Relaxed structures: ZnTe

In ZnTe, one Zn atom in 12 was replaced by W or Ir. All runs used one cell of 24 atoms, in which the atoms and the lattice relaxed.

ZnTe (P6422), relaxed in r2SCAN+D3(BJ)-ATM:
{"group": "P6_422", "cell": {"a": 4.274, "c": 9.68}, "sites": [["Te", "3d", 0, 0.5, "5/6"], ["Zn", "3c", 0, 0.5, "1/3"]]}

W substituting for Zn in ZnTe (P6422), 1 in 12, spin-polarized, relaxed in r2SCAN:
{"group": "C222", "cell": {"a": 8.513, "b": 15.024, "c": 9.798}, "sites": [["Te", "2c", 0, 0.5, 0.5], ["Te", "2d", 0, 0, 0.5], ["Te", "4k", 0.25, 0.25, 0.5044], ["Te", "8l", 0.1148, 0.131, 0.8284], ["Te", "8l", 0.1275, 0.3767, 0.1652], ["W", "2a", 0, 0, 0], ["Zn", "2b", 0, 0.5, 0], ["Zn", "4k", 0.25, 0.25, 0.9995], ["Zn", "8l", 0.1251, 0.376, 0.6692], ["Zn", "8l", 0.1294, 0.1257, 0.3408]]}

W substituting for Zn in ZnTe (P6422), 1 in 12, spin-polarized, relaxed in PBEsol:
{"group": "C222", "cell": {"a": 8.476, "b": 14.909, "c": 9.601}, "sites": [["Te", "2c", 0, 0.5, 0.5], ["Te", "2d", 0, 0, 0.5], ["Te", "4k", 0.25, 0.25, 0.504], ["Te", "8l", 0.1172, 0.129, 0.8324], ["Te", "8l", 0.1265, 0.3764, 0.1656], ["W", "2a", 0, 0, 0], ["Zn", "2b", 0, 0.5, 0], ["Zn", "4k", 0.25, 0.25, 0.0006], ["Zn", "8l", 0.1255, 0.3763, 0.6683], ["Zn", "8l", 0.1298, 0.1239, 0.3386]]}

W substituting for Zn in ZnTe (P6422), 1 in 12, spin-polarized, relaxed in r2SCAN+D3(BJ)-ATM:
{"group": "C222", "cell": {"a": 8.465, "b": 14.945, "c": 9.755}, "sites": [["Te", "2c", 0, 0.5, 0.5], ["Te", "2d", 0, 0, 0.5], ["Te", "4k", 0.25, 0.25, 0.5043], ["Te", "8l", 0.1149, 0.1313, 0.8283], ["Te", "8l", 0.1275, 0.3767, 0.1652], ["W", "2a", 0, 0, 0], ["Zn", "2b", 0, 0.5, 0], ["Zn", "4k", 0.25, 0.25, 0.9997], ["Zn", "8l", 0.1251, 0.376, 0.6691], ["Zn", "8l", 0.1296, 0.1256, 0.3408]]}

W substituting for Zn in ZnTe (P6422), 1 in 12, spin-polarized, relaxed in HSE06:
{"group": "C222", "cell": {"a": 8.542, "b": 15.077, "c": 9.801}, "sites": [["Te", "2c", 0, 0.5, 0.5], ["Te", "2d", 0, 0, 0.5], ["Te", "4k", 0.25, 0.25, 0.5045], ["Te", "8l", 0.1148, 0.131, 0.8288], ["Te", "8l", 0.1274, 0.3767, 0.1652], ["W", "2a", 0, 0, 0], ["Zn", "2b", 0, 0.5, 0], ["Zn", "4k", 0.25, 0.25, 0.9998], ["Zn", "8l", 0.1254, 0.376, 0.6694], ["Zn", "8l", 0.1295, 0.1256, 0.3406]]}

Ir substituting for Zn in ZnTe (P6422), 1 in 12, relaxed in r2SCAN:
24
Lattice="8.4239 0 0 -4.212 7.3997 -0.1003 0 -0.1284 9.7793" pbc="T T T"
Zn 0.944 1.833 -0.023
Zn 3.156 5.754 0.108
Te 7.296 1.887 1.624
Te 3.087 1.964 1.55
Te -3.045 5.758 1.744
Te 0.69 5.784 1.744
Zn 4.32 3.722 3.16
Ir 3.002 -0.038 3.275
Zn 6.601 -0.038 3.275
Zn 0.108 3.602 3.289
Te 4.902 1.539 4.705
Te 1.167 1.566 4.705
Te 3.084 5.436 4.825
Te -1.124 5.36 4.899
Zn 7.368 1.57 6.341
Zn 0.962 5.438 6.501
Zn 5.156 5.49 6.472
Zn 2.997 1.884 6.619
Te -0.048 3.507 8.053
Te 2.056 -0.102 8.164
Te 6.256 -0.102 8.164
Te 4.164 3.688 8.175
Zn -1.215 5.311 9.609
Zn 5.174 1.757 9.727

Ir substituting for Zn in ZnTe (P6422), 1 in 12, relaxed in PBEsol:
24
Lattice="8.3451 0 0 -4.1725 7.3297 -0.1163 0 -0.1502 9.6364" pbc="T T T"
Zn 3.087 5.74 0.176
Te 3.043 1.961 1.521
Te 7.202 1.91 1.599
Te -2.994 5.727 1.728
Te 0.654 5.761 1.708
Zn 4.369 3.666 3.109
Ir 2.966 -0.046 3.227
Zn 6.663 -0.046 3.227
Zn 0.196 3.573 3.228
Te 1.179 1.512 4.609
Te 4.827 1.478 4.629
Te 3.03 5.329 4.738
Te -1.13 5.278 4.817
Zn 7.26 1.498 6.162
Zn 0.928 5.383 6.419
Zn 5.078 5.438 6.369
Zn 2.961 1.895 6.552
Te -0.066 3.404 7.874
Te 2.055 -0.121 8.045
Te 6.223 -0.121 8.045
Te 4.106 3.684 8.1
Zn -1.212 5.193 9.422
Zn 0.905 1.651 9.605
Zn 5.1 1.705 9.554

Ir substituting for Zn in ZnTe (P6422), 1 in 12, relaxed in r2SCAN+D3(BJ)-ATM:
24
Lattice="8.3683 0 0 -4.1841 7.3605 -0.1062 0 -0.1362 9.7288" pbc="T T T"
Zn 0.931 1.816 -0.025
Zn 3.114 5.718 0.122
Te 3.064 1.962 1.543
Te 7.24 1.882 1.616
Te -3.023 5.734 1.73
Te 0.7 5.737 1.714
Zn 4.314 3.703 3.14
Ir 2.983 -0.041 3.258
Zn 6.559 -0.041 3.258
Zn 0.13 3.576 3.269
Te 1.161 1.545 4.679
Te 4.884 1.542 4.696
Te 3.056 5.397 4.793
Te -1.12 5.317 4.867
Zn 7.298 1.561 6.287
Zn 5.115 5.463 6.434
Zn 0.95 5.406 6.469
Zn 2.974 1.881 6.591
Te -0.05 3.467 7.997
Te 2.053 -0.109 8.122
Te 6.22 -0.109 8.122
Te 4.134 3.675 8.141
Zn -1.21 5.261 9.547
Zn 5.134 1.737 9.669

Ir substituting for Zn in ZnTe (P6422), 1 in 12, relaxed in HSE06:
24
Lattice="8.4367 0 0 -4.2183 7.4314 -0.0965 0 -0.1238 9.7812" pbc="T T T"
Zn 3.168 5.802 0.123
Te 7.309 1.897 1.623
Te 3.086 1.955 1.556
Te -3.04 5.79 1.757
Te 0.681 5.827 1.769
Zn 4.324 3.733 3.156
Ir 3.003 -0.037 3.275
Zn 6.637 -0.037 3.275
Zn 0.106 3.625 3.298
Te 4.9 1.531 4.685
Te 1.178 1.568 4.697
Te 3.091 5.461 4.831
Te -1.132 5.403 4.898
Zn 7.386 1.556 6.331
Zn 0.962 5.463 6.502
Zn 5.16 5.526 6.484
Zn 3.005 1.904 6.621
Te -0.06 3.523 8.046
Te 2.067 -0.099 8.166
Te 6.261 -0.099 8.166
Te 4.158 3.711 8.19
Zn -1.213 5.331 9.614
Zn 5.18 1.772 9.734
Zn 0.942 1.709 9.751
